Relaxed structures: TiSi2

The amount of Sn in strained TiSi2 was varied, by putting it in place of one Si atom in cells of 36, 24 and 6 atoms. In each cell the atoms and the lattice normal to the strained plane relaxed.

Sn substituting for Si in TiSi2 (Fddd), under -3% of biaxial strain in the (010) plane, 4.17% Sn, relaxed in PBE:
36
Lattice="3.4258 -6.0989 4.1987 -3.4258 6.0989 4.1987 -7.2383 -4.0658 0" pbc="T T T"
Ti -3.645 -2.008 0.033
Si -6.02 -2.049 0.736
Si -1.243 -2.038 0.711
Si -0.008 -0.018 1.382
Si -2.477 -4.066 1.456
Ti -4.862 -4.067 2.103
Ti -0.092 -4.065 2.103
Ti -2.386 -0.006 2.086
Si -1.33 -6.104 2.829
Si -8.361 -2.063 2.809
Si -3.625 -2.027 2.829
Si 1.142 -2.033 2.821
Sn -5.903 2.033 2.82
Si -3.717 -6.107 3.463
Si -5.998 -2.033 3.475
Si -1.237 -2.025 3.463
Si -3.407 1.996 3.532
Ti -7.23 -4.067 4.21
Ti -2.477 -4.066 4.152
Ti 2.276 -4.065 4.21
Ti -4.735 -0.025 4.232
Ti -2.284 4.066 4.203
Si -4.849 -4.07 4.922
Si -0.106 -4.062 4.922
Si -7.137 0.005 4.91
Si -2.36 0.016 4.935
Si -1.337 -6.136 5.519
Si -3.617 -1.996 5.519
Si -8.373 -2.015 5.581
Si 1.142 -2.033 5.581
Ti -3.754 -6.17 6.255
Ti -5.995 -2.027 6.285
Ti -1.201 -1.962 6.255
Si -0.019 0.031 7.008
Si -4.974 -4.029 7.73
Si -2.382 0.001 7.674

Sn substituting for Si in TiSi2 (Fddd), under -3% of biaxial strain in the (010) plane, 6.25% Sn, relaxed in PBE:
24
Lattice="-1.3353 -6.0988 4.2198 1.3353 6.0988 4.2198 -5.903 2.0331 -4.2198" pbc="T T T"
Si -5.901 1.982 -2.89
Ti -3.527 2.03 -2.109
Si -4.761 0 -1.385
Si -2.388 -0.004 -0.741
Si -4.548 4.021 -0.665
Ti -3.647 -2.003 0.048
Ti -5.875 2.003 0.048
Si -6.023 -2.018 0.751
Si -3.499 2.018 0.751
Si -2.286 4.117 1.33
Si -4.761 0 1.399
Ti -2.412 -0.073 2.053
Ti -4.66 4.069 2.111
Si -3.601 -2.05 2.829
Sn -1.142 2.033 2.838
Si -1.231 -2.029 3.478
Si -3.639 2.078 3.555
Ti -2.477 -4.066 4.181
Ti -4.761 0 4.213
Si -2.378 0.032 4.919
Si 0.094 4.034 4.919
Si -1.142 2.033 5.685
Ti -1.207 -1.96 6.273
Si -0.018 0.017 7.049

Sn substituting for Si in TiSi2 (Fddd), under -3% of biaxial strain in the (010) plane, 25% Sn, relaxed in PBE:
6
Lattice="2.2839 -4.066 0 -2.4772 -4.0659 0 -1.1419 2.033 -4.5565" pbc="T T T"
Ti 0 0 -4.418
Si -0.097 -4.066 -3.759
Si 1.142 -2.033 -3.134
Ti -1.239 -2.033 -2.492
Sn 0 0 -1.495
Si -0.097 -4.066 -0.65
